Relaxed structures: Mo2AlN

The amount of P in Mo2AlN was varied, by putting it in place of one N atom in cells of 32 and 16 atoms. In each cell the atoms and the lattice relaxed.

Mo2AlN (P63/mmc), relaxed in PBEsol (VASP):
{"group": "P6_3/mmc", "cell": {"a": 2.833, "c": 14.482}, "sites": [["Al", "2d", "1/3", "2/3", 0.75], ["Mo", "4f", "1/3", "2/3", 0.0953], ["N", "2a", 0, 0, 0]]}

P substituting for N in Mo2AlN (P63/mmc), 12.5% P, relaxed in r2SCAN (VASP):
{"group": "P-3m1", "cell": {"a": 5.722, "c": 14.758}, "sites": [["Al", "2d", "1/3", "2/3", 0.2539], ["Al", "6i", 0.1676, 0.3352, 0.7467], ["Mo", "2d", "1/3", "2/3", 0.595], ["Mo", "2d", "1/3", "2/3", 0.9032], ["Mo", "6i", 0.1666, 0.3332, 0.4053], ["Mo", "6i", 0.1739, 0.3478, 0.1039], ["N", "1b", 0, 0, 0.5], ["N", "3e", 0, 0.5, 0], ["N", "3f", 0, 0.5, 0.5], ["P", "1a", 0, 0, 0]]}

P substituting for N in Mo2AlN (P63/mmc), 12.5% P, relaxed in PBEsol (VASP):
{"group": "P-3m1", "cell": {"a": 5.77, "c": 14.385}, "sites": [["Al", "2d", "1/3", "2/3", 0.2554], ["Al", "6i", 0.1678, 0.3357, 0.7469], ["Mo", "2d", "1/3", "2/3", 0.5926], ["Mo", "2d", "1/3", "2/3", 0.9047], ["Mo", "6i", 0.1664, 0.3328, 0.4077], ["Mo", "6i", 0.1772, 0.3543, 0.1019], ["N", "1b", 0, 0, 0.5], ["N", "3e", 0, 0.5, 0], ["N", "3f", 0, 0.5, 0.5], ["P", "1a", 0, 0, 0]]}

P substituting for N in Mo2AlN (P63/mmc), 25% P, relaxed in r2SCAN (VASP):
16
Lattice="2.8598 0 0 -1.4299 2.4767 0 0 0 29.9377" pbc="T T T"
P 0 0 0
Mo 0 1.651 1.862
Al 1.43 0.826 4.065
Mo 0 1.651 6.291
N 0 0 7.677
Mo 1.43 0.826 9.078
Al 0 1.651 11.323
Mo 1.43 0.826 13.568
N 0 0 14.969
Mo 0 1.651 16.37
Al 1.43 0.826 18.615
Mo 0 1.651 20.86
N 0 0 22.261
Mo 1.43 0.826 23.647
Al 0 1.651 25.872
Mo 1.43 0.826 28.076

P substituting for N in Mo2AlN (P63/mmc), 25% P, relaxed in PBEsol (VASP):
16
Lattice="2.8624 0 0 -1.4312 2.4789 0 0 0 29.5191" pbc="T T T"
P 0 0 0
Mo 0 1.653 1.852
Al 1.431 0.826 4.038
Mo 0 1.653 6.251
N 0 0 7.595
Mo 1.431 0.826 8.948
Al 0 1.653 11.177
Mo 1.431 0.826 13.405
N 0 0 14.76
Mo 0 1.653 16.114
Al 1.431 0.826 18.342
Mo 0 1.653 20.571
N 0 0 21.924
Mo 1.431 0.826 23.268
Al 0 1.653 25.481
Mo 1.431 0.826 27.667
